Relaxed structures: SiSn

One point defect at a time was put into SiSn: Sn vacancy (site 3 of 4); Sn vacancy (site 4 of 4); H interstitial. The perfect cell has 32 atoms. Its lattice was held, and the atoms relaxed.

SiSn (P1), relaxed in LDA:
32
Lattice="-6.9371 -6.2815 -0.0098 -5.686 2.0938 -7.198 8.1883 -2.0938 -7.1784" pbc="T T T"
Sn 0.57 -2.095 -13.48
Sn -3.648 -4.187 -13.004
Si -3.213 -6.281 -11.499
Si -3.213 -2.094 -11.499
Sn -0.674 -2.094 -11.065
Si 0.17 -4.187 -9.873
Si 0.17 0 -9.873
Si -4.461 -6.28 -9.445
Si 2.477 -4.186 -9.435
Si -4.461 -2.093 -9.445
Si -3.897 -4.187 -8.283
Si 3.041 -2.093 -8.273
Si -3.897 0.001 -8.283
Sn -1.364 -4.189 -7.857
Sn -8.301 -2.096 -7.867
Sn -1.364 -0.002 -7.857
Sn 5.573 -2.096 -7.847
Sn -0.681 -6.283 -6.292
Sn -7.618 -4.189 -6.302
Sn -0.681 -2.095 -6.292
Sn -4.899 -4.187 -5.815
Sn 2.038 -2.093 -5.806
Sn -4.899 0.001 -5.815
Si -4.465 -6.281 -4.311
Si -4.465 -2.094 -4.311
Sn -1.925 -6.282 -3.877
Sn -8.862 -4.188 -3.887
Sn -1.925 -2.094 -3.877
Si -1.082 -4.187 -2.685
Si -1.082 0 -2.685
Si -5.712 -6.28 -2.256
Si -5.148 -4.187 -1.095

A neutral Sn vacancy (site 3 of 4) in SiSn (P1), 32-atom cell, relaxed in LDA:
31
Lattice="-6.9371 -6.2815 -0.0098 -5.686 2.0938 -7.198 8.1883 -2.0938 -7.1784" pbc="T T T"
Sn 0.54 -2.308 -13.512
Sn -3.625 -4.203 -13.014
Si -3.064 -6.289 -11.554
Si -3.212 -2.1 -11.498
Sn -0.657 -2.061 -11.011
Si 0.167 -4.255 -9.921
Si 0.19 0.064 -9.814
Si -4.395 -6.25 -9.479
Si 2.486 -4.185 -9.41
Si -4.435 -2.093 -9.421
Si 3.034 -2.081 -8.261
Si -3.994 -4.18 -8.204
Si -3.824 0.021 -8.245
Sn -1.412 -4.104 -7.867
Sn 5.588 -2.169 -7.901
Sn -8.255 -2.662 -7.666
Sn -1.276 0.57 -7.673
Sn -0.665 -6.28 -6.332
Sn -0.714 -1.872 -6.319
Sn -5.361 -4.201 -5.781
Sn 2.023 -2.066 -5.781
Sn -4.909 -0.014 -5.813
Si -4.506 -6.233 -4.306
Sn -8.549 -4.181 -4.319
Si -4.532 -2.142 -4.326
Sn -1.925 -6.245 -3.906
Sn -1.973 -2.154 -3.854
Si -1.092 0.033 -2.796
Si -1.092 -4.211 -2.572
Si -5.739 -6.319 -2.245
Si -5.099 -4.237 -1.086

A neutral Sn vacancy (site 4 of 4) in SiSn (P1), 32-atom cell, relaxed in LDA:
31
Lattice="-6.9371 -6.2815 -0.0098 -5.686 2.0938 -7.198 8.1883 -2.0938 -7.1784" pbc="T T T"
Sn 0.452 -2.308 -13.527
Sn -3.713 -4.203 -13.03
Si -3.152 -6.289 -11.569
Si -3.299 -2.1 -11.514
Sn -0.745 -2.061 -11.027
Si 0.079 -4.255 -9.936
Si 0.102 0.064 -9.829
Si -4.482 -6.25 -9.495
Si 2.398 -4.185 -9.425
Si -4.523 -2.094 -9.437
Si 2.947 -2.081 -8.277
Si -3.912 0.021 -8.261
Si -4.082 -4.18 -8.22
Sn -1.5 -4.104 -7.883
Sn 5.5 -2.169 -7.916
Sn -8.343 -2.662 -7.681
Sn -1.364 0.57 -7.689
Sn -0.753 -6.28 -6.347
Sn -0.801 -1.872 -6.334
Sn -5.449 -4.201 -5.797
Sn 1.935 -2.067 -5.797
Sn -4.996 -0.014 -5.829
Si -4.594 -6.233 -4.322
Sn -8.637 -4.181 -4.335
Si -4.619 -2.142 -4.342
Sn -2.013 -6.245 -3.922
Sn -2.06 -2.154 -3.87
Si -1.18 0.033 -2.811
Si -1.18 -4.211 -2.587
Si -5.827 -6.319 -2.261
Si -5.186 -4.237 -1.101

A neutral H interstitial in SiSn (P1), 32-atom cell, relaxed in LDA:
33
Lattice="-6.9371 -6.2815 -0.0098 -5.686 2.0938 -7.198 8.1883 -2.0938 -7.1784" pbc="T T T"
Sn 0.666 -2.117 -13.459
Sn -3.555 -4.127 -12.937
Si -3.141 -6.282 -11.504
Si -3.284 -2.084 -11.309
Sn -0.7 -2.085 -11.085
Si 0.245 -4.158 -9.901
Si 0.263 -0.025 -9.895
Si -4.365 -6.339 -9.452
Si 2.546 -4.181 -9.433
Si -4.614 -2.095 -8.944
Si -3.811 -4.298 -8.276
Si 3.106 -2.117 -8.253
Si -3.81 0.108 -8.274
Sn -1.285 -4.224 -7.875
Sn -8.306 -2.087 -7.884
Sn -1.28 0.028 -7.879
Sn 5.641 -2.11 -7.846
H -5.218 -2.096 -7.472
Sn -0.573 -6.3 -6.263
Sn -7.506 -4.159 -6.297
Sn -0.595 -2.094 -6.309
Sn -4.789 -4.195 -5.821
Sn 2.12 -2.153 -5.766
Sn -4.8 0.013 -5.824
Si -4.415 -6.287 -4.316
Si -4.389 -2.088 -4.315
Sn -1.88 -6.299 -3.871
Sn -8.794 -4.182 -3.886
Sn -1.855 -2.086 -3.887
Si -1.065 -4.189 -2.682
Si -0.998 0.005 -2.684
Si -5.63 -6.229 -2.254
Si -5.14 -4.16 -1.064
